Relaxed structures: TiRhCo2

In TiRhCo2, every Rh atom was replaced by Al, Ni or Ag. Each began in the structure of TiRhCo2, and the atoms and the lattice relaxed within its symmetry.

TiRhCo2 (P4/mmm), relaxed in mBEEF (VASP) (doubtful: a missing or small moment may come from starting with too little spin, or none):
{"group": "P4/mmm", "cell": {"a": 3.621, "c": 3.652}, "sites": [["Co", "2e", 0, 0.5, 0.5], ["Rh", "1c", 0.5, 0.5, 0], ["Ti", "1a", 0, 0, 0]]}

TiAlCo2 (P4/mmm), spin-polarized, relaxed in r2SCAN (VASP):
{"group": "P4/mmm", "cell": {"a": 4.105, "c": 2.911}, "sites": [["Al", "1c", 0.5, 0.5, 0], ["Co", "2e", 0, 0.5, 0.5], ["Ti", "1a", 0, 0, 0]]}

TiAlCo2 (P4/mmm), spin-polarized, relaxed in mBEEF (VASP):
{"group": "P4/mmm", "cell": {"a": 4.1, "c": 2.901}, "sites": [["Al", "1c", 0.5, 0.5, 0], ["Co", "2e", 0, 0.5, 0.5], ["Ti", "1a", 0, 0, 0]]}

TiNiCo2 (P4/mmm), spin-polarized, relaxed in r2SCAN (VASP) (doubtful):
{"group": "P4/mmm", "cell": {"a": 3.542, "c": 3.689}, "sites": [["Co", "2e", 0, 0.5, 0.5], ["Ni", "1c", 0.5, 0.5, 0], ["Ti", "1a", 0, 0, 0]]}

TiNiCo2 (P4/mmm), spin-polarized, relaxed in mBEEF (VASP) (doubtful):
{"group": "P4/mmm", "cell": {"a": 3.508, "c": 3.769}, "sites": [["Co", "2e", 0, 0.5, 0.5], ["Ni", "1c", 0.5, 0.5, 0], ["Ti", "1a", 0, 0, 0]]}

TiAgCo2 (P4/mmm), spin-polarized, relaxed in r2SCAN (VASP) (doubtful):
{"group": "P4/mmm", "cell": {"a": 3.879, "c": 3.497}, "sites": [["Ag", "1c", 0.5, 0.5, 0], ["Co", "2e", 0, 0.5, 0.5], ["Ti", "1a", 0, 0, 0]]}

TiAgCo2 (P4/mmm), spin-polarized, relaxed in mBEEF (VASP) (doubtful):
{"group": "P4/mmm", "cell": {"a": 3.785, "c": 3.846}, "sites": [["Ag", "1c", 0.5, 0.5, 0], ["Co", "2e", 0, 0.5, 0.5], ["Ti", "1a", 0, 0, 0]]}

TiNiCo2 (P4/mmm), held on the lattice of TiRhCo2, spin-polarized, relaxed in r2SCAN (VASP) (doubtful):
{"group": "P4/mmm", "cell": {"a": 3.639, "c": 3.664}, "sites": [["Co", "2e", 0, 0.5, 0.5], ["Ni", "1c", 0.5, 0.5, 0], ["Ti", "1a", 0, 0, 0]]}

TiNiCo2 (P4/mmm), held on the lattice of TiRhCo2, spin-polarized, relaxed in PBEsol (VASP):
{"group": "P4/mmm", "cell": {"a": 3.623, "c": 3.63}, "sites": [["Co", "2e", 0, 0.5, 0.5], ["Ni", "1c", 0.5, 0.5, 0], ["Ti", "1a", 0, 0, 0]]}

TiNiCo2 (P4/mmm), held on the lattice of TiRhCo2, spin-polarized, relaxed in mBEEF (VASP) (doubtful):
{"group": "P4/mmm", "cell": {"a": 3.621, "c": 3.652}, "sites": [["Co", "2e", 0, 0.5, 0.5], ["Ni", "1c", 0.5, 0.5, 0], ["Ti", "1a", 0, 0, 0]]}
